Relaxed structures: Nb2InC

One point defect at a time was put into Nb2InC: Nb vacancy; C-on-In antisite; N interstitial. The perfect cell has 32 atoms. Its lattice was held, and the atoms relaxed.

A neutral Nb vacancy in Nb2InC (P63/mmc), 32-atom cell, relaxed in PBE (VASP):
{"group": "P3m1", "cell": {"a": 6.38, "c": 14.494}, "sites": [["C", "1c", "2/3", "1/3", 0.4994], ["C", "1c", "2/3", "1/3", 0.9969], ["C", "3d", 0.1668, 0.3335, 0.5006], ["C", "3d", 0.1689, 0.3378, 0.9977], ["In", "1a", 0, 0, 0.2491], ["In", "1b", "1/3", "2/3", 0.7504], ["In", "3d", 0.3274, 0.1637, 0.7536], ["In", "3d", 0.5012, 0.0025, 0.2495], ["Nb", "1a", 0, 0, 0.5816], ["Nb", "1b", "1/3", "2/3", 0.0876], ["Nb", "1b", "1/3", "2/3", 0.4181], ["Nb", "3d", 0.0071, 0.5036, 0.9201], ["Nb", "3d", 0.3272, 0.1636, 0.0782], ["Nb", "3d", 0.3326, 0.1663, 0.4182], ["Nb", "3d", 0.5005, 0.0009, 0.5815]]}

A neutral C-on-In antisite in Nb2InC (P63/mmc), 32-atom cell, relaxed in PBE (VASP):
{"group": "P3m1", "cell": {"a": 6.38, "c": 14.494}, "sites": [["C", "1a", 0, 0, 0.1669], ["C", "1c", "2/3", "1/3", 0.0017], ["C", "1c", "2/3", "1/3", 0.4988], ["C", "3d", 0.1667, 0.3335, 0.003], ["C", "3d", 0.1676, 0.3352, 0.5032], ["In", "1b", "1/3", "2/3", 0.7532], ["In", "3d", 0.0026, 0.5013, 0.2548], ["In", "3d", 0.3334, 0.1667, 0.753], ["Nb", "1a", 0, 0, 0.5849], ["Nb", "1a", 0, 0, 0.9207], ["Nb", "1b", "1/3", "2/3", 0.082], ["Nb", "1b", "1/3", "2/3", 0.42], ["Nb", "3d", 0.3181, 0.159, 0.0894], ["Nb", "3d", 0.329, 0.1645, 0.4226], ["Nb", "3d", 0.5002, 0.0004, 0.5845], ["Nb", "3d", 0.5006, 0.0012, 0.9216]]}

A neutral N interstitial in Nb2InC (P63/mmc), 32-atom cell, relaxed in PBE (VASP):
{"group": "P3m1", "cell": {"a": 6.38, "c": 14.494}, "sites": [["C", "1b", "1/3", "2/3", 0.0009], ["C", "1b", "1/3", "2/3", 0.4861], ["C", "3d", 0.3324, 0.1662, 0.4994], ["C", "3d", 0.3324, 0.1662, 0.0022], ["In", "1a", 0, 0, 0.7519], ["In", "1c", "2/3", "1/3", 0.2478], ["In", "3d", 0.1667, 0.3334, 0.2497], ["In", "3d", 0.5053, 0.0107, 0.755], ["N", "1b", "1/3", "2/3", 0.6616], ["Nb", "1a", 0, 0, 0.0837], ["Nb", "1a", 0, 0, 0.4155], ["Nb", "1c", "2/3", "1/3", 0.5805], ["Nb", "1c", "2/3", "1/3", 0.9233], ["Nb", "3d", 0.0012, 0.5006, 0.0835], ["Nb", "3d", 0.1661, 0.3323, 0.9204], ["Nb", "3d", 0.1721, 0.3441, 0.5799], ["Nb", "3d", 0.5032, 0.0063, 0.4148]]}
